ScNbCoZn (P4mm)

This crystal was derived from ScZrCoZn (P4mm) by replacing Zr by Nb.

How was it computed?
VASP relaxed the cell in r2SCAN, with PBE PAW potentials (Sc_sv, Co, Zn, Nb_sv), a 450 eV cutoff, Gaussian smearing of 0.1 eV. A copy was also relaxed with PBEsol (VASP) and the machine-learned potential MACE-MPA-0.

Computing times, on virtual CPUs of a shared Intel Xeon server
Method | k-points | One run
r2SCAN (VASP) | 12×12×6 | not given
PBEsol (VASP) | 12×12×6 | not given
MACE-MPA-0 | n/a | under 1 s on 1 CPU
PBEsol+DMFT (w2dynamics) | 18×18×8 | 17 min on 8 CPUs
One run is the wall time to compute the 4-atom cell from scratch, at fixed geometry with those k-points, plus any analysis of its bands, orbitals and charges, which differs between methods. DMFT's k-points and times are for primitive cells, which can have fewer atoms, and one run covers its bands and all the iterations of its loop.

The properties listed below are for a state with no moment on Co. The Fermi velocity is from interpolated bands, which at times puts it 10 to 20% too low. The density of states is a broadened average over interpolated bands, and can be 20% or more from the value at the Fermi level itself.

Where are the atoms?
The crystal is tetragonal (P4mm). Its primitive cell in extended XYZ format, in Å:
4
Lattice="3.1031 0 0 0 3.1031 0 0 0 6.5512" pbc="T T T"
Sc 0 0 0.023
Co 1.552 1.552 1.649
Zn 1.552 1.552 4.736
Nb 0 0 3.061

What is known of its stability?
At 0 K, MACE-MPA-0 finds it unstable, with imaginary vibration in a supercell of 16 atoms (down to 67i cm⁻¹).

What does the calculation predict?
Property | r2SCAN | PBEsol | MACE-MPA-0
Formation energy (eV/atom) | −0.136 | −0.192 | −0.180
Volume per atom (Å³) | 15.77 | 15.42 | 15.94
Bulk modulus (GPa) | n/a | n/a | 118
Density of states at E_F (states/eV per atom) | 0.76 | 0.80 | n/a
Mean Fermi velocity (10⁵ m/s) | 2.7 | 2.5 | n/a

It has no band gap in r2SCAN, and the states at the Fermi level are mainly Co d and Nb d. Dynamical mean-field theory (PBEsol+DMFT in w2dynamics; U = 7.3 eV and J = 0.88 eV on Co d; U = 3 eV and J = 0.48 eV on Nb d) describes the paramagnet at 600 K. Such results depend on U and J. The paramagnet is a Fermi liquid. It has a mass enhancement of 1.5 and no large unscreened d moment.